Relaxed structures: ScAl5N6

In ScAl5N6, one Sc atom in 4 was replaced by Zn, Sn or Pb. All runs used one cell of 48 atoms, in which the atoms and the lattice relaxed.

Zn substituting for Sc in ScAl5N6 (R3), 1 in 4, spin-polarized, relaxed in LDA (VASP):
{"group": "R3", "cell": {"a": 10.97, "c": 14.79}, "sites": [["Al", "3a", 0, 0, 0.4987], ["Al", "3a", 0, 0, 0.8362], ["Al", "9b", 0.0021, 0.5014, 0.8349], ["Al", "9b", 0.0051, 0.6674, 0.0007], ["Al", "9b", 0.0054, 0.1702, 0.002], ["Al", "9b", 0.1663, 0.0047, 0.6683], ["Al", "9b", 0.167, 0.8305, 0.8304], ["Al", "9b", 0.1672, 0.4994, 0.9987], ["N", "3a", 0, 0, 0.0331], ["N", "3a", 0, 0, 0.3696], ["N", "3a", 0, 0, 0.7087], ["N", "9b", 0.0004, 0.5004, 0.3654], ["N", "9b", 0.0018, 0.5004, 0.0368], ["N", "9b", 0.014, 0.6676, 0.8735], ["N", "9b", 0.0174, 0.1696, 0.8742], ["N", "9b", 0.1579, 0.49, 0.871], ["N", "9b", 0.1667, 0.0158, 0.5416], ["N", "9b", 0.1675, 0.3352, 0.0403], ["Sc", "9b", 0.0009, 0.4994, 0.1764], ["Zn", "3a", 0, 0, 0.1714]]}

Sn substituting for Sc in ScAl5N6 (R3), 1 in 4, relaxed in LDA (VASP):
{"group": "R3", "cell": {"a": 11.008, "c": 14.94}, "sites": [["Al", "3a", 0, 0, 0.4987], ["Al", "3a", 0, 0, 0.8344], ["Al", "9b", 0.0012, 0.501, 0.4957], ["Al", "9b", 0.0055, 0.6683, 0.0005], ["Al", "9b", 0.0058, 0.1703, 0.9974], ["Al", "9b", 0.163, 0.4952, 0.0026], ["Al", "9b", 0.1662, 0.0049, 0.6676], ["Al", "9b", 0.1668, 0.8321, 0.1688], ["N", "3a", 0, 0, 0.0285], ["N", "3a", 0, 0, 0.3688], ["N", "3a", 0, 0, 0.7077], ["N", "9b", 0.0004, 0.501, 0.0378], ["N", "9b", 0.0009, 0.5004, 0.7087], ["N", "9b", 0.0154, 0.1682, 0.8719], ["N", "9b", 0.0165, 0.6687, 0.8741], ["N", "9b", 0.147, 0.4784, 0.8762], ["N", "9b", 0.1651, 0.0149, 0.5414], ["N", "9b", 0.1668, 0.334, 0.6982], ["Sc", "9b", 0.0011, 0.5002, 0.1761], ["Sn", "3a", 0, 0, 0.1711]]}

Pb substituting for Sc in ScAl5N6 (R3), 1 in 4, spin-polarized, relaxed in LDA (VASP):
{"group": "R3", "cell": {"a": 11.025, "c": 14.981}, "sites": [["Al", "3a", 0, 0, 0.4987], ["Al", "3a", 0, 0, 0.8345], ["Al", "9b", 0.002, 0.5009, 0.4954], ["Al", "9b", 0.0057, 0.6688, 0.0007], ["Al", "9b", 0.0059, 0.1707, 0.9957], ["Al", "9b", 0.1621, 0.4942, 0.0035], ["Al", "9b", 0.166, 0.005, 0.6678], ["Al", "9b", 0.1673, 0.8319, 0.1694], ["N", "3a", 0, 0, 0.0206], ["N", "3a", 0, 0, 0.369], ["N", "3a", 0, 0, 0.7077], ["N", "9b", 0.0019, 0.501, 0.7095], ["N", "9b", 0.014, 0.1679, 0.8704], ["N", "9b", 0.0173, 0.6692, 0.8743], ["N", "9b", 0.1389, 0.4701, 0.8791], ["N", "9b", 0.1644, 0.0144, 0.5416], ["N", "9b", 0.1652, 0.8318, 0.3717], ["N", "9b", 0.1666, 0.3343, 0.698], ["Pb", "3a", 0, 0, 0.1703], ["Sc", "9b", 0.0016, 0.5014, 0.1759]]}
